Orthorhombic Sc4SeS3 from first principles

The starting structure is a calculated one from the Alexandria database (agm006013223).

Method
VASP relaxed the cell in r2SCAN, with PBE PAW potentials (S, Sc_sv, Se), a 500 eV cutoff, Gaussian smearing of 0.1 eV. That geometry also served for M11-L (VASP). A copy was also relaxed with PBEsol (GPAW) and the machine-learned potential PET-OMAD-S.

Computing times, on virtual CPUs of a shared AMD EPYC server
Method | k-points | One run
r2SCAN (VASP) | 6×6×10 | not given
r2SCAN (GPAW) | 6×6×10 | 12 min on 8 CPUs
PBEsol (GPAW) | 6×6×10 | 7.5 min on 4 CPUs
M11-L (VASP) | 6×6×10 | not given
PET-OMAD-S | n/a | under 1 s on 1 CPU
One run is the wall time to compute the 8-atom cell from scratch, at fixed geometry with those k-points, plus any analysis of its bands, orbitals and charges, which differs between methods.

The formation energy's elemental references include the S8 molecule. M11-L is a meta-GGA of the Minnesota family, with one local exchange at short range and another at long range. The density of states is a broadened average over interpolated bands, and can be 20% or more from the value at the Fermi level itself.

Structure
The crystal is orthorhombic, Cmmm (No. 65), with a = 7.492 Å, b = 10.571 Å, c = 3.728 Å. Its sites are S 2d (0, 0, 1/2), 4e (1/4, 1/4, 0); Sc 4g (0.229, 0, 0), 4j (0, 0.2385, 1/2); Se 2c (0, 1/2, 1/2).

Properties
Property | Method and value
Formation energy (eV/atom) | r2SCAN gives −2.044, PBEsol gives −1.945, PET-OMAD-S gives −1.949
Volume per atom (Å³) | r2SCAN gives 18.46, PBEsol gives 17.70, PET-OMAD-S gives 17.68
Bulk modulus (GPa) | PET-OMAD-S gives 96
Density of states at E_F (states/eV per atom) | r2SCAN gives 0.48, PBEsol gives 0.47, M11-L gives 0.59

It has no band gap in r2SCAN, and the states at the Fermi level are mainly Sc d.

Stability
At 0 K, PET-OMAD-S finds no imaginary vibration in a supercell of 64 atoms.